Relaxed structures: Li16Nb2N8O

One point defect at a time was put into Li16Nb2N8O: Li vacancy (next to 6 Li, 3 N and 1 O); Li interstitial; Cu interstitial. The perfect cell has 27 atoms. Its lattice was held, and the atoms relaxed.

A neutral Li interstitial in Li16Nb2N8O (R-3), 27-atom cell, relaxed in PBE (Quantum ESPRESSO):
{"group": "R-3", "cell": {"a": 5.976, "c": 25.455}, "sites": [["Li", "3b", 0, 0, 0.5], ["Li", "6c", 0, 0, 0.0745], ["Li", "6c", 0, 0, 0.4105], ["Li", "18f", 0.0077, 0.3584, 0.3104], ["Li", "18f", 0.0154, 0.2736, 0.1409], ["N", "6c", 0, 0, 0.3252], ["N", "18f", 0.0086, 0.3567, 0.8899], ["Nb", "6c", 0, 0, 0.2473], ["O", "3a", 0, 0, 0]]}

A neutral Cu interstitial in Li16Nb2N8O (R-3), 27-atom cell, relaxed in PBE (Quantum ESPRESSO):
28
Lattice="1.9495 -4.7943 2.9881 -1.9495 4.7943 2.9881 -7.2101 -4.7942 -2.9881" pbc="T T T"
O -7.194 -4.808 -2.947
Li -5.079 -5.55 -0.951
Li -7.024 -4.747 -1.003
N -4.589 -3.652 -0.919
Nb -5.834 -2.467 -0.012
N -7.661 -3.189 0.058
Li -1.808 -0.73 0.086
Cu -3.662 -6.002 0.608
N -3.133 0.633 0.99
Li -5.11 -0.046 1.111
Li -1.1 1.424 1.136
N -1.858 -2.669 1.163
Li -3.782 -3.627 1.261
Li -5.891 -5.878 1.781
Li -3.337 -1.201 1.828
N -5.282 -2.104 1.933
Li -1.887 -4.901 1.969
Li -7.269 -3.008 2.183
N -3.955 -5.305 2.336
Li -4.502 1.865 2.366
N 0.539 -1.644 2.928
Nb -1.241 -2.453 3.001
Li -2.539 0.717 3.037
Li -5.423 -3.994 3.111
Li -3.892 -2.485 3.652
Li -1.822 2.884 3.732
N -2.394 -1.206 3.981
Li -0.628 -0.14 4.149
